Relaxed structures: SbTe

In SbTe, one Te atom in 24 (site 2 of 3) was replaced by S or I. All runs used one cell of 48 atoms, in which the atoms and the lattice relaxed.

SbTe (P-3m1), relaxed in rev-vdW-DF2 (VASP):
{"group": "P-3m1", "cell": {"a": 4.342, "c": 23.757}, "sites": [["Sb", "2c", 0, 0, 0.1272], ["Sb", "2d", "1/3", "2/3", 0.2929], ["Sb", "2d", "1/3", "2/3", 0.5328], ["Te", "2c", 0, 0, 0.3651], ["Te", "2d", "1/3", "2/3", 0.0554], ["Te", "2d", "1/3", "2/3", 0.7895]]}

SbTe (P-3m1), relaxed in optB88-vdW (CP2K):
{"group": "P-3m1", "cell": {"a": 4.412, "c": 24.505}, "sites": [["Sb", "2c", 0, 0, 0.1267], ["Sb", "2d", "1/3", "2/3", 0.2911], ["Sb", "2d", "1/3", "2/3", 0.5317], ["Te", "2c", 0, 0, 0.3615], ["Te", "2d", "1/3", "2/3", 0.0566], ["Te", "2d", "1/3", "2/3", 0.7906]]}

S substituting for Te (site 2 of 3) in SbTe (P-3m1), 1 in 24, relaxed in rev-vdW-DF2 (VASP):
{"group": "P3m1", "cell": {"a": 8.646, "c": 23.742}, "sites": [["S", "1a", 0, 0, 0.7894], ["Sb", "1a", 0, 0, 0.2927], ["Sb", "1a", 0, 0, 0.5336], ["Sb", "1b", "1/3", "2/3", 0.1254], ["Sb", "1b", "1/3", "2/3", 0.8731], ["Sb", "1c", "2/3", "1/3", 0.469], ["Sb", "1c", "2/3", "1/3", 0.7067], ["Sb", "3d", 0.0008, 0.5004, 0.5347], ["Sb", "3d", 0.161, 0.322, 0.7118], ["Sb", "3d", 0.1671, 0.3342, 0.4682], ["Sb", "3d", 0.3216, 0.1608, 0.8679], ["Sb", "3d", 0.3335, 0.1668, 0.1265], ["Sb", "3d", 0.5001, 0.0001, 0.2929], ["Te", "1a", 0, 0, 0.0547], ["Te", "1b", "1/3", "2/3", 0.3654], ["Te", "1b", "1/3", "2/3", 0.6436], ["Te", "1c", "2/3", "1/3", 0.2102], ["Te", "1c", "2/3", "1/3", 0.9352], ["Te", "3d", 0.0002, 0.5001, 0.7895], ["Te", "3d", 0.1654, 0.3308, 0.9434], ["Te", "3d", 0.1669, 0.3338, 0.2099], ["Te", "3d", 0.3312, 0.1656, 0.6361], ["Te", "3d", 0.3331, 0.1666, 0.3655], ["Te", "3d", 0.5006, 0.0013, 0.0539]]}

S substituting for Te (site 2 of 3) in SbTe (P-3m1), 1 in 24, relaxed in optB88-vdW (CP2K):
{"group": "P3m1", "cell": {"a": 8.787, "c": 24.49}, "sites": [["S", "1a", 0, 0, 0.79], ["Sb", "1a", 0, 0, 0.2906], ["Sb", "1a", 0, 0, 0.5326], ["Sb", "1b", "1/3", "2/3", 0.1249], ["Sb", "1b", "1/3", "2/3", 0.8739], ["Sb", "1c", "2/3", "1/3", 0.4699], ["Sb", "1c", "2/3", "1/3", 0.7086], ["Sb", "3d", 0.0006, 0.5003, 0.5335], ["Sb", "3d", 0.1613, 0.3227, 0.7134], ["Sb", "3d", 0.167, 0.334, 0.4693], ["Sb", "3d", 0.3229, 0.1615, 0.8684], ["Sb", "3d", 0.3336, 0.1668, 0.1262], ["Sb", "3d", 0.5001, 0.0001, 0.2912], ["Te", "1a", 0, 0, 0.0561], ["Te", "1b", "1/3", "2/3", 0.3618], ["Te", "1b", "1/3", "2/3", 0.6467], ["Te", "1c", "2/3", "1/3", 0.2092], ["Te", "1c", "2/3", "1/3", 0.9347], ["Te", "3d", 0.0002, 0.5001, 0.7907], ["Te", "3d", 0.1653, 0.3306, 0.9421], ["Te", "3d", 0.1669, 0.3338, 0.2088], ["Te", "3d", 0.3311, 0.1655, 0.6398], ["Te", "3d", 0.3331, 0.1666, 0.3618], ["Te", "3d", 0.5007, 0.0013, 0.0552]]}

I substituting for Te (site 2 of 3) in SbTe (P-3m1), 1 in 24, relaxed in rev-vdW-DF2 (VASP):
{"group": "P3m1", "cell": {"a": 8.73, "c": 23.604}, "sites": [["I", "1a", 0, 0, 0.79], ["Sb", "1a", 0, 0, 0.2929], ["Sb", "1a", 0, 0, 0.5326], ["Sb", "1b", "1/3", "2/3", 0.1287], ["Sb", "1b", "1/3", "2/3", 0.8724], ["Sb", "1c", "2/3", "1/3", 0.4655], ["Sb", "1c", "2/3", "1/3", 0.7085], ["Sb", "3d", 0.1663, 0.3325, 0.4665], ["Sb", "3d", 0.1709, 0.3419, 0.7034], ["Sb", "3d", 0.333, 0.1665, 0.1275], ["Sb", "3d", 0.3422, 0.1711, 0.8766], ["Sb", "3d", 0.5, 0, 0.2928], ["Sb", "3d", 0.5009, 0.0018, 0.5315], ["Te", "1a", 0, 0, 0.0557], ["Te", "1b", "1/3", "2/3", 0.3651], ["Te", "1b", "1/3", "2/3", 0.6315], ["Te", "1c", "2/3", "1/3", 0.2107], ["Te", "1c", "2/3", "1/3", 0.9483], ["Te", "3d", 0.0003, 0.5002, 0.7894], ["Te", "3d", 0.0011, 0.5006, 0.0564], ["Te", "3d", 0.1665, 0.3331, 0.2108], ["Te", "3d", 0.1672, 0.3345, 0.9455], ["Te", "3d", 0.333, 0.1665, 0.365], ["Te", "3d", 0.335, 0.1675, 0.6339]]}

I substituting for Te (site 2 of 3) in SbTe (P-3m1), 1 in 24, relaxed in optB88-vdW (CP2K):
{"group": "P3m1", "cell": {"a": 8.873, "c": 24.376}, "sites": [["I", "1a", 0, 0, 0.7908], ["Sb", "1a", 0, 0, 0.2919], ["Sb", "1a", 0, 0, 0.5314], ["Sb", "1b", "1/3", "2/3", 0.1287], ["Sb", "1b", "1/3", "2/3", 0.8727], ["Sb", "1c", "2/3", "1/3", 0.467], ["Sb", "1c", "2/3", "1/3", 0.7102], ["Sb", "3d", 0.0001, 0.5001, 0.2912], ["Sb", "3d", 0.1663, 0.3326, 0.4676], ["Sb", "3d", 0.1707, 0.3414, 0.7048], ["Sb", "3d", 0.3332, 0.1666, 0.1271], ["Sb", "3d", 0.3421, 0.1711, 0.8769], ["Sb", "3d", 0.5006, 0.0012, 0.5304], ["Te", "1a", 0, 0, 0.0573], ["Te", "1b", "1/3", "2/3", 0.3615], ["Te", "1b", "1/3", "2/3", 0.6355], ["Te", "1c", "2/3", "1/3", 0.2098], ["Te", "1c", "2/3", "1/3", 0.9463], ["Te", "3d", 0.0002, 0.5001, 0.7902], ["Te", "3d", 0.001, 0.5005, 0.058], ["Te", "3d", 0.1666, 0.3332, 0.21], ["Te", "3d", 0.1672, 0.3344, 0.9439], ["Te", "3d", 0.3335, 0.1667, 0.3616], ["Te", "3d", 0.3348, 0.1674, 0.6373]]}
